Relaxed structures: BaCaCdSb2

Films of BaCaCdSb2 with (100) faces were cut to different thicknesses. Each has the bulk's composition, and bare surfaces. The in-plane lattice was held at the bulk's, and all atoms relaxed.

The (100) surface of BaCaCdSb2 (Cmc21), 4.7 Å film, relaxed in HSE06:
20
Lattice="7.4746 0 0 0 18.7923 0 0 0 15.3544" pbc="T T F"
Sb 0.119 1.239 6.332
Sb 3.856 17.553 6.332
Sb 0.27 6.561 6.449
Sb 4.007 12.231 6.449
Cd 4.735 1.497 6.472
Cd 0.997 17.295 6.472
Ba 3.611 5.59 6.904
Ca 5.958 8.988 6.875
Ca 2.221 9.805 6.875
Ba 7.348 13.203 6.904
Ca 2.221 0.409 8.48
Ba 7.348 3.806 8.451
Ba 3.611 14.986 8.451
Ca 5.958 18.384 8.48
Sb 4.007 2.835 8.906
Cd 0.997 7.899 8.882
Cd 4.735 10.894 8.882
Sb 0.27 15.957 8.906
Sb 3.856 8.157 9.022
Sb 0.119 10.635 9.022

The (100) surface of BaCaCdSb2 (Cmc21), 4.7 Å film, relaxed in PBEsol:
20
Lattice="7.3425 0 0 0 18.4706 0 0 0 15.3544" pbc="T T F"
Sb 0.13 1.228 6.351
Sb 0.248 6.429 6.401
Sb 3.919 12.041 6.401
Sb 3.802 17.243 6.351
Cd 4.63 1.496 6.539
Cd 0.958 16.974 6.539
Ca 5.838 8.863 6.834
Ca 2.167 9.608 6.834
Ba 3.586 5.472 6.882
Ba 7.258 12.999 6.882
Ca 2.167 0.373 8.521
Ba 7.258 3.764 8.472
Ba 3.586 14.707 8.472
Ca 5.838 18.098 8.521
Cd 0.958 7.739 8.816
Cd 4.63 10.732 8.816
Sb 3.919 2.806 8.953
Sb 3.802 8.007 9.003
Sb 0.13 10.463 9.003
Sb 0.248 15.664 8.953

The (100) surface of BaCaCdSb2 (Cmc21), 4.7 Å film, relaxed in r2SCAN:
20
Lattice="7.4806 0 0 0 18.7994 0 0 0 15.3544" pbc="T T F"
Sb 0.116 1.241 6.375
Sb 0.25 6.53 6.412
Sb 3.99 12.27 6.412
Sb 3.856 17.559 6.375
Cd 4.745 1.499 6.549
Cd 1.005 17.3 6.549
Ba 3.625 5.567 6.853
Ca 5.968 8.966 6.854
Ca 2.228 9.833 6.854
Ba 7.365 13.232 6.853
Ca 2.228 0.434 8.501
Ba 7.365 3.833 8.501
Ba 3.625 14.967 8.501
Ca 5.968 18.366 8.501
Cd 1.005 7.9 8.806
Cd 4.745 10.899 8.806
Sb 3.99 2.87 8.943
Sb 0.25 15.929 8.943
Sb 3.856 8.159 8.979
Sb 0.116 10.64 8.979

The (100) surface of BaCaCdSb2 (Cmc21), 7.1 Å film, relaxed in HSE06:
30
Lattice="7.4746 0 0 0 18.7923 0 0 0 17.7088" pbc="T T F"
Sb 0.357 6.886 6.116
Sb 4.094 11.906 6.116
Sb 0.154 1.239 6.427
Ba 3.6 5.54 6.427
Ba 7.337 13.253 6.427
Sb 3.891 17.553 6.427
Cd 4.853 1.378 6.69
Cd 1.116 17.415 6.69
Ca 5.884 9.232 6.807
Ca 2.147 9.56 6.807
Ca 2.292 0.596 8.854
Sb 3.851 3.258 8.854
Ba 7.363 3.661 8.854
Cd 0.727 7.328 8.854
Sb 3.886 7.941 8.854
Sb 0.149 10.851 8.854
Cd 4.464 11.464 8.854
Ba 3.625 15.132 8.854
Sb 0.114 15.534 8.854
Ca 6.029 18.196 8.854
Ca 5.884 9.232 10.902
Ca 2.147 9.56 10.902
Cd 4.853 1.378 11.019
Cd 1.116 17.415 11.019
Sb 0.154 1.239 11.282
Ba 3.6 5.54 11.282
Ba 7.337 13.253 11.282
Sb 3.891 17.553 11.282
Sb 0.357 6.886 11.593
Sb 4.094 11.906 11.593

The (100) surface of BaCaCdSb2 (Cmc21), 7.1 Å film, relaxed in PBEsol:
30
Lattice="7.3425 0 0 0 18.4706 0 0 0 17.7088" pbc="T T F"
Sb 0.282 6.711 6.155
Sb 3.953 11.759 6.155
Sb 0.225 1.217 6.435
Ba 3.556 5.441 6.427
Ba 7.227 13.029 6.427
Sb 3.896 17.253 6.435
Cd 4.808 1.405 6.743
Cd 1.137 17.066 6.743
Ca 5.727 9.085 6.784
Ca 2.056 9.386 6.784
Ca 2.3 0.563 8.854
Sb 3.795 3.228 8.854
Ba 7.275 3.656 8.854
Cd 0.634 7.31 8.854
Sb 3.768 7.834 8.854
Sb 0.097 10.636 8.854
Cd 4.305 11.16 8.854
Ba 3.603 14.814 8.854
Sb 0.124 15.243 8.854
Ca 5.971 17.908 8.854
Ca 5.727 9.085 10.925
Ca 2.056 9.386 10.925
Cd 4.808 1.405 10.965
Cd 1.137 17.066 10.965
Sb 0.225 1.217 11.273
Ba 3.556 5.441 11.282
Ba 7.227 13.029 11.282
Sb 3.896 17.253 11.273
Sb 0.282 6.711 11.554
Sb 3.953 11.759 11.554

The (100) surface of BaCaCdSb2 (Cmc21), 7.1 Å film, relaxed in r2SCAN:
30
Lattice="7.4806 0 0 0 18.7994 0 0 0 17.7088" pbc="T T F"
Sb 0.337 6.882 6.125
Sb 4.078 11.918 6.125
Sb 0.161 1.233 6.435
Ba 3.616 5.533 6.404
Ba 7.356 13.266 6.404
Sb 3.901 17.566 6.435
Cd 4.871 1.38 6.725
Cd 1.131 17.419 6.725
Ca 5.876 9.238 6.821
Ca 2.135 9.561 6.821
Ca 2.301 0.608 8.854
Sb 3.853 3.267 8.854
Ba 7.377 3.691 8.854
Cd 0.719 7.337 8.854
Sb 3.877 7.946 8.854
Sb 0.137 10.854 8.854
Cd 4.46 11.462 8.854
Ba 3.637 15.108 8.854
Sb 0.113 15.533 8.854
Ca 6.042 18.191 8.854
Ca 5.876 9.238 10.888
Ca 2.135 9.561 10.888
Cd 4.871 1.38 10.984
Cd 1.131 17.419 10.984
Sb 0.161 1.233 11.274
Ba 3.616 5.533 11.305
Ba 7.356 13.266 11.305
Sb 3.901 17.566 11.274
Sb 0.337 6.882 11.583
Sb 4.078 11.918 11.583

The (100) surface of BaCaCdSb2 (Cmc21), 9.4 Å film, relaxed in HSE06:
40
Lattice="7.4746 0 0 0 18.7923 0 0 0 20.0632" pbc="T T F"
Sb 0.359 6.847 6.291
Sb 4.097 11.945 6.291
Sb 0.127 1.179 6.439
Sb 3.864 17.614 6.439
Ba 3.686 5.759 6.539
Ba 7.423 13.034 6.539
Cd 4.825 1.449 6.655
Cd 1.088 17.343 6.655
Ca 5.881 9.198 6.896
Ca 2.144 9.595 6.896
Ba 7.403 3.85 8.538
Ba 3.665 14.942 8.538
Sb 3.821 3.296 8.71
Sb 0.084 15.496 8.71
Ca 2.269 0.575 8.763
Ca 6.006 18.217 8.763
Cd 0.905 7.539 9.022
Sb 3.846 8.161 9.023
Sb 0.108 10.631 9.023
Cd 4.642 11.254 9.022
Sb 0.108 1.235 11.04
Cd 4.642 1.857 11.041
Cd 0.905 16.935 11.041
Sb 3.846 17.557 11.04
Ca 6.006 8.821 11.3
Ca 2.269 9.971 11.3
Sb 0.084 6.1 11.353
Sb 3.821 12.692 11.353
Ba 3.665 5.546 11.526
Ba 7.403 13.246 11.526
Ca 2.144 0.199 13.167
Ca 5.881 18.594 13.167
Cd 1.088 7.947 13.408
Cd 4.825 10.846 13.408
Ba 7.423 3.637 13.524
Ba 3.686 15.155 13.524
Sb 3.864 8.218 13.624
Sb 0.127 10.575 13.624
Sb 4.097 2.549 13.772
Sb 0.359 16.243 13.772

The (100) surface of BaCaCdSb2 (Cmc21), 9.4 Å film, relaxed in PBEsol:
40
Lattice="7.3425 0 0 0 18.4706 0 0 0 20.0632" pbc="T T F"
Sb 0.338 6.696 6.318
Sb 4.009 11.775 6.318
Sb 0.148 1.15 6.465
Sb 3.819 17.32 6.465
Ba 3.662 5.647 6.553
Ba 7.333 12.824 6.553
Cd 4.736 1.477 6.744
Cd 1.065 16.994 6.744
Ca 5.774 9.057 6.898
Ca 2.102 9.414 6.898
Ba 7.265 3.8 8.543
Ba 3.594 14.671 8.543
Ca 2.234 0.548 8.789
Sb 3.72 3.27 8.764
Sb 0.049 15.201 8.764
Ca 5.906 17.922 8.789
Cd 0.87 7.439 9.019
Sb 3.789 8.008 9.029
Sb 0.117 10.463 9.029
Cd 4.541 11.032 9.019
Sb 0.117 1.228 11.034
Cd 4.541 1.797 11.044
Cd 0.87 16.674 11.044
Sb 3.789 17.243 11.034
Sb 0.049 5.966 11.299
Ca 5.906 8.687 11.274
Ca 2.234 9.783 11.274
Sb 3.72 12.505 11.299
Ba 3.594 5.435 11.52
Ba 7.265 13.035 11.52
Ca 2.102 0.179 13.165
Ca 5.774 18.292 13.165
Cd 1.065 7.759 13.32
Cd 4.736 10.712 13.32
Ba 7.333 3.588 13.51
Ba 3.662 14.882 13.51
Sb 3.819 8.085 13.598
Sb 0.148 10.386 13.598
Sb 4.009 2.54 13.745
Sb 0.338 15.931 13.745

The (100) surface of BaCaCdSb2 (Cmc21), 9.4 Å film, relaxed in r2SCAN:
40
Lattice="7.4806 0 0 0 18.7994 0 0 0 20.0632" pbc="T T F"
Sb 0.349 6.85 6.294
Sb 4.089 11.949 6.294
Sb 0.13 1.173 6.441
Sb 3.87 17.627 6.441
Ba 3.701 5.752 6.519
Ba 7.441 13.047 6.519
Cd 4.839 1.45 6.689
Cd 1.098 17.349 6.689
Ca 5.879 9.203 6.912
Ca 2.139 9.597 6.912
Ba 7.409 3.862 8.531
Ba 3.669 14.937 8.531
Sb 3.819 3.299 8.719
Sb 0.079 15.501 8.719
Ca 2.273 0.58 8.769
Ca 6.013 18.219 8.769
Cd 0.904 7.547 9.02
Sb 3.845 8.161 9.027
Sb 0.105 10.639 9.027
Cd 4.644 11.252 9.02
Sb 0.105 1.239 11.036
Cd 4.644 1.853 11.043
Cd 0.904 16.947 11.043
Sb 3.845 17.561 11.036
Sb 0.079 6.101 11.345
Ca 6.013 8.82 11.295
Ca 2.273 9.98 11.295
Sb 3.819 12.699 11.345
Ba 3.669 5.538 11.532
Ba 7.409 13.262 11.532
Ca 2.139 0.197 13.151
Ca 5.879 18.602 13.151
Cd 1.098 7.949 13.374
Cd 4.839 10.85 13.374
Ba 7.441 3.648 13.544
Ba 3.701 15.152 13.544
Sb 3.87 8.227 13.622
Sb 0.13 10.572 13.622
Sb 4.089 2.549 13.769
Sb 0.349 16.25 13.769
